Crystal record: Pb4CdTe5 (I4/mmm)

Pb4CdTe5 was derived from Pb4SnTe5 (I4/mmm) by replacing Sn by Cd.

Method
Structure relaxed by HSE06 in our DFT code. Relaxed separately: r2SCAN (our DFT code) and the machine-learned potential MACE-MPA-0.

Computing times, on virtual CPUs of a shared AMD EPYC server
Method | k-points | One run
HSE06 (our DFT code) | 5×5×5 | 61 s on 8 CPUs
r2SCAN (our DFT code) | 5×5×5 | 66 s on 1 CPU
r2SCAN+rVV10 (VASP) | 5×5×5 | not given
rMGGAC (VASP) | 5×5×5 | not given
DSH (our DFT code) | 3×3×3 | 53 s on 2 CPUs
MACE-MPA-0 | n/a | under 1 s on 1 CPU
One run is the wall time to compute the 10-atom cell from scratch, at fixed geometry with those k-points, plus any analysis of its bands, orbitals and charges, which differs between methods. One run of DSH (our DFT code) leaves out the run for its permittivity.

A machine-learned potential finds that this structure, once disturbed, distorts and gains at least 8 meV per atom. Spin-orbit coupling is left out of the properties listed below, though the crystal holds Pb and Te.

Structure
data_Pb4CdTe5
_symmetry_space_group_name_H-M 'I4/mmm'
_symmetry_Int_Tables_number 139
_cell_length_a 4.573
_cell_length_b 4.573
_cell_length_c 31.963
_cell_angle_alpha 90
_cell_angle_beta 90
_cell_angle_gamma 90
loop_
_atom_site_label
_atom_site_fract_x
_atom_site_fract_y
_atom_site_fract_z
Cd1 0 0 0
Te1 0 0 0.5
Te2 0 0 0.0937
Te3 0 0 0.2996
Pb1 0 0 0.1993
Pb2 0 0 0.4028

Properties
Property | Method and value
Band gap (eV) | HSE06 gives 0.66, r2SCAN gives 0.50
Formation energy (eV/atom) | HSE06 gives −0.441, r2SCAN gives −0.475, MACE-MPA-0 gives −0.395
Volume per atom (Å³) | HSE06 gives 33.42, r2SCAN gives 33.66, MACE-MPA-0 gives 34.18
Bulk modulus (GPa) | MACE-MPA-0 gives 38
Harmonic-mean electron mass (m_e) | r2SCAN gives 0.169

In HSE06 the gap is indirect. The tight-binding model GFN1-xTB disagrees on the bulk modulus, giving 80 GPa. Local-orbital optB88-vdW in the program CP2K disagrees on the band gap, giving 0.19 eV.

Stability
At 0 K, PBEsol in our DFT code finds it unstable, with imaginary vibration at the zone centre (down to 39i cm⁻¹).